Relaxed structures: Cd4MgS5

In Cd4MgS5, every S atom was replaced by Se or Te. Each began in the structure of Cd4MgS5, and the atoms and the lattice relaxed within its symmetry.

Cd4MgS5 (I-4m2), relaxed in LDA (CP2K):
{"group": "I-4m2", "cell": {"a": 4.09, "c": 28.689}, "sites": [["Cd", "4e", 0, 0, 0.0976], ["Cd", "4e", 0, 0, 0.3008], ["Mg", "2b", 0, 0, 0.5], ["S", "2c", 0, 0.5, 0.25], ["S", "4f", 0, 0.5, 0.0469], ["S", "4f", 0, 0.5, 0.6485]]}

Cd4MgSe5 (I-4m2), relaxed in LDA (CP2K):
{"group": "I-4m2", "cell": {"a": 4.264, "c": 29.94}, "sites": [["Cd", "4e", 0, 0, 0.0984], ["Cd", "4e", 0, 0, 0.3005], ["Mg", "2b", 0, 0, 0.5], ["Se", "2c", 0, 0.5, 0.25], ["Se", "4f", 0, 0.5, 0.0477], ["Se", "4f", 0, 0.5, 0.649]]}

Cd4MgTe5 (I-4m2), relaxed in LDA (CP2K):
{"group": "I-4m2", "cell": {"a": 4.564, "c": 32.141}, "sites": [["Cd", "4e", 0, 0, 0.0997], ["Cd", "4e", 0, 0, 0.3001], ["Mg", "2b", 0, 0, 0.5], ["Te", "2c", 0, 0.5, 0.25], ["Te", "4f", 0, 0.5, 0.0493], ["Te", "4f", 0, 0.5, 0.6498]]}

Cd4MgSe5 (I-4m2), held on the lattice of Cd4MgS5, relaxed in r2SCAN (our DFT code):
{"group": "I-4m2", "cell": {"a": 4.13, "c": 29.102}, "sites": [["Cd", "4e", 0, 0, 0.0969], ["Cd", "4e", 0, 0, 0.301], ["Mg", "2b", 0, 0, 0.5], ["Se", "2c", 0, 0.5, 0.25], ["Se", "4f", 0, 0.5, 0.0457], ["Se", "4f", 0, 0.5, 0.648]]}

Cd4MgSe5 (I-4m2), held on the lattice of Cd4MgS5, relaxed in PBEsol (our DFT code):
{"group": "I-4m2", "cell": {"a": 4.102, "c": 28.828}, "sites": [["Cd", "4e", 0, 0, 0.0973], ["Cd", "4e", 0, 0, 0.3009], ["Mg", "2b", 0, 0, 0.5], ["Se", "2c", 0, 0.5, 0.25], ["Se", "4f", 0, 0.5, 0.0462], ["Se", "4f", 0, 0.5, 0.6482]]}

Cd4MgSe5 (I-4m2), held on the lattice of Cd4MgS5, relaxed in LDA (CP2K):
{"group": "I-4m2", "cell": {"a": 4.091, "c": 28.69}, "sites": [["Cd", "4e", 0, 0, 0.0975], ["Cd", "4e", 0, 0, 0.3008], ["Mg", "2b", 0, 0, 0.5], ["Se", "2c", 0, 0.5, 0.25], ["Se", "4f", 0, 0.5, 0.0465], ["Se", "4f", 0, 0.5, 0.6484]]}
